Triclinic Zn2SnSiSb2P2 from first principles

Zn2SnSiSb2P2 was modelled from Zn2SnSiP4 (I-4) by replacing 50% of the P by Sb in an ordered pattern.

How was it computed?
The geometry is from HSE06 (our DFT code, 420 eV cutoff). Single-point runs followed with G0W0@HSE06 (VASP). Values from r2SCAN (our DFT code) follow a separate relaxation.

Computing times, on virtual CPUs of a shared AMD EPYC server
Method | k-points | One run
HSE06 (our DFT code) | 3×3×3 | 1.9 min on 1 CPU
r2SCAN (our DFT code) | 7×7×7 | 3.4 min on 2 CPUs
r2SCAN+rVV10 (VASP) | 7×7×7 | not given
MS-B86bl (VASP) | 7×7×7 | not given
B3PW91 (VASP) | 3×3×3 | not given
G0W0@HSE06 (VASP) | 3×3×3 | not given
evGW0@r2SCAN (VASP) | 3×3×3 | not given
One run is the wall time to compute the 8-atom cell from scratch, at fixed geometry with those k-points, plus any analysis of its bands, orbitals and charges, which differs between methods. Semilocal runs correct the energies, forces and stresses of HSE06 (our DFT code) and B3PW91 (VASP) for a coarse k-mesh, and a single run's time leaves them out.

The G0W0@HSE06 k-mesh misses a band edge, which was reached by a step of 0.25 eV along the r2SCAN bands. Spin-orbit coupling is left out of the properties listed below, though the crystal holds Sb. The formation energy's elemental references include orthorhombic P. The HSE06 k-mesh is coarse, which can put its gap about 0.05 eV off.

Where are the atoms?
The crystal is triclinic (P1). Its primitive cell in POSCAR format:
Zn2SnSiSb2P2
1.0
-2.9839 2.9283 5.7819
2.8836 -2.9533 5.7439
2.9817 2.9512 -5.7945
Si Sb P Zn Sn
1 2 2 2 1
Direct
0.7859 0.254 0.5402
0.6414 0.1126 0.0177
0.377 0.3648 0.4783
0.8853 0.9057 0.5247
0.1021 0.6175 0.9858
0.9997 0.9566 0.9567
0.2083 0.7559 0.4637
0.5003 0.5328 0.033

What does the calculation predict?
Method | Band gap (eV) | Formation energy (eV/atom) | Volume per atom (Å³) | Harmonic-mean electron mass (m_e)
HSE06 | 1.23 | −0.165 | 24.84 | n/a
G0W0@HSE06 | 1.34 | n/a | n/a | n/a
r2SCAN | 0.80 | −0.162 | 24.69 | 0.317

In HSE06 the gap is indirect. The self-consistent evGW0@r2SCAN in the program VASP gives a band gap of 1.27 eV. PBEsol+D3(BJ) in the program VASP disagrees on the formation energy, giving −0.040 eV/atom.

What is known of its stability?
At 0 K, HSE06 finds no imaginary vibration at the zone centre. Its HSE06 energy of mixing from Zn2SnSiP4 and Zn2SnSiSb4 in the I-4 structure is +33 meV/atom.